Relaxed structures: Y2O3

In Y2O3, one Y atom in 16 (site 2 of 2) was replaced by Mg, Sc or La. All runs used one cell of 40 atoms, in which the atoms and the lattice relaxed.

Y2O3 (Ia-3), relaxed in PBE (Quantum ESPRESSO):
{"group": "Ia-3", "cell": {"a": 10.659}, "sites": [["O", "48e", 0.0983, 0.1408, 0.6299], ["Y", "8a", 0, 0, 0], ["Y", "24d", 0, 0.25, 0.2827]]}

Mg substituting for Y (site 2 of 2) in Y2O3 (Ia-3), 1 in 16, spin-polarized, relaxed in PBE (Quantum ESPRESSO):
{"group": "R-3", "cell": {"a": 14.996, "c": 9.222}, "sites": [["Mg", "3a", 0, 0, 0], ["O", "18f", 0.0005, 0.7291, 0.7404], ["O", "18f", 0.0071, 0.5254, 0.7536], ["O", "18f", 0.0664, 0.9026, 0.3926], ["O", "18f", 0.0707, 0.1516, 0.8855], ["Y", "9e", 0, 0.5, 0], ["Y", "18f", 0.0114, 0.236, 0.0211], ["Y", "18f", 0.0724, 0.8957, 0.6478]]}

Sc substituting for Y (site 2 of 2) in Y2O3 (Ia-3), 1 in 16, relaxed in PBE (Quantum ESPRESSO):
{"group": "R-3", "cell": {"a": 14.989, "c": 9.214}, "sites": [["O", "18f", 0.0009, 0.7297, 0.7416], ["O", "18f", 0.0076, 0.5256, 0.7529], ["O", "18f", 0.0662, 0.9022, 0.3928], ["O", "18f", 0.0694, 0.1474, 0.8864], ["Sc", "3a", 0, 0, 0], ["Y", "9e", 0, 0.5, 0], ["Y", "18f", 0.0121, 0.237, 0.021], ["Y", "18f", 0.072, 0.8954, 0.6464]]}

La substituting for Y (site 2 of 2) in Y2O3 (Ia-3), 1 in 16, relaxed in PBE (Quantum ESPRESSO):
{"group": "R-3", "cell": {"a": 15.165, "c": 9.239}, "sites": [["La", "3b", 0, 0, 0.5], ["O", "18f", 0.0017, 0.2724, 0.7625], ["O", "18f", 0.0059, 0.5238, 0.2553], ["O", "18f", 0.0656, 0.903, 0.8902], ["O", "18f", 0.0756, 0.1646, 0.3842], ["Y", "9d", 0, 0.5, 0.5], ["Y", "18f", 0.0096, 0.2412, 0.5225], ["Y", "18f", 0.073, 0.8945, 0.1434]]}
